Crystal record: NaZnGe (P4/nmm)

This crystal was derived from NaAlGe (P4/nmm) by replacing Al by Zn.

Method
We optimised the atoms and lattice with plane-wave PBEsol, keeping the symmetry. For comparison we relaxed it with the machine-learned potential PET-OMat-S.

Computing times, on virtual CPUs of a shared Intel Xeon (Granite Rapids) server
Method | k-points | One run
PBEsol | 9×9×5 | 36 s on 1 CPU
r2SCAN | 9×9×5 | 26 s on 1 CPU
PET-OMat-S | n/a | under 1 s on 1 CPU
One run is the wall time to compute the 6-atom cell from scratch, at fixed geometry with those k-points, plus any analysis of its bands, orbitals and charges, which differs between methods.

The plasma energy is the unscreened one, from the bands' slopes on the Fermi surface, which was sampled on a fine grid of its own, and not on the k-mesh. It is not the plasmon's energy, which is shifted by transitions between bands. Among metals that have been measured, Drude fits to optical data mostly come within 10% of such values for simple and noble metals. They are up to about 40% lower for transition metals and their compounds, and lower still for strongly correlated ones. The mean over directions is a root mean square, and can be far from the value in any one direction: here the values in the basal plane and along c differ by a factor of up to 2.3. The resistivity is only the part that phonons cause in a perfect, ordered crystal, by the Boltzmann equation with harmonic phonons and no thermal expansion. In tests, half of 39 compounds measured 1.2 to 2 times PBEsol's, in part from their defects. A third measured more, carbides often several times as much, and a few somewhat less. The mean over directions is the inverse of the mean conductivity, and is near a polycrystal's value.

Structure
The crystal is tetragonal (P4/nmm). Its primitive cell in extended XYZ format, in Å:
6
Lattice="3.9818 0 0 0 3.9818 0 0 0 7.5193" pbc="T T T"
Na 1.991 0 4.812
Na 0 1.991 2.707
Zn 0 0 0
Zn 1.991 1.991 0
Ge 1.991 0 1.649
Ge 0 1.991 5.87

Properties
Method | Formation energy (eV/atom) | Volume per atom (Å³) | Resistivity from phonons at 300 K (mean over directions), in μΩ cm | Drude plasma energy (mean over directions), in eV
PBEsol | −0.094 | 19.87 | 19.2 | 4.96
PET-OMat-S | −0.105 | 21.14 | n/a | n/a

It has no band gap in PBEsol.

Stability
At 0 K, PBEsol finds no imaginary vibration in a supercell of 108 atoms.